CaLaPdAg (F-43m)

CaLaPdAg was derived from CaLaPdAu (F-43m) by replacing Au by Ag.

Method
r2SCAN: meta-GGA DFT (our DFT code), gave the structure
HSE06: hybrid DFT (our DFT code), relaxed for itself

Computing times, on virtual CPUs of a shared AMD EPYC server
Method | k-points | One run
r2SCAN (our DFT code) | 9×9×9 | 26 s on 1 CPU
r2SCAN-L (VASP) | 9×9×9 | not given
revTPSS (VASP) | 9×9×9 | not given
HSE06 (our DFT code) | 7×7×7 | 81 s on 4 CPUs
One run is the wall time to compute the 4-atom cell from scratch, at fixed geometry with those k-points, plus any analysis of its bands, orbitals and charges, which differs between methods.

The plasma energy is the unscreened one, from the bands' slopes on the Fermi surface, which was sampled on a fine grid of its own, and not on the k-mesh. It is not the plasmon's energy, which is shifted by transitions between bands. Among metals that have been measured, Drude fits to optical data mostly come within 10% of such values for simple and noble metals. They are up to about 40% lower for transition metals and their compounds, and lower still for strongly correlated ones. The resistivity is only the part that phonons cause in a perfect, ordered crystal, by the Boltzmann equation with harmonic phonons and no thermal expansion. In tests, half of 74 compounds measured 1.1 to 2 times r2SCAN's value, or 1.2 to 2.1 times PBEsol's, in part from their defects. A quarter measured more, carbides often several times as much, and a few about a third less than was computed. HSE06 tends to make a metal's bands too wide and its moments too large, so a GGA is often nearer to measurement.

Structure
The crystal is cubic (F-43m). Its primitive cell in extended XYZ format, in Å:
4
Lattice="0 3.6693 3.6693 3.6693 0 3.6693 3.6693 3.6693 0" pbc="T T T"
Ca 0 0 0
Pd 5.504 5.504 5.504
La 3.669 3.669 3.669
Ag 1.835 1.835 1.835

Properties
Property | Method and value
Formation energy (eV/atom) | r2SCAN gives −0.511, HSE06 gives −0.555
Volume per atom (Å³) | r2SCAN gives 24.70, HSE06 gives 25.23
Resistivity from phonons at 300 K (mean over directions), in μΩ cm | r2SCAN gives 26.7
Drude plasma energy (mean over directions), in eV | r2SCAN gives 4.59

It has no band gap in r2SCAN. It has none in HSE06 either. LDA in the program Quantum ESPRESSO disagrees on the volume per atom, giving 22.82 Å³.

Stability
At 0 K, r2SCAN finds no imaginary vibration in a supercell of 32 atoms.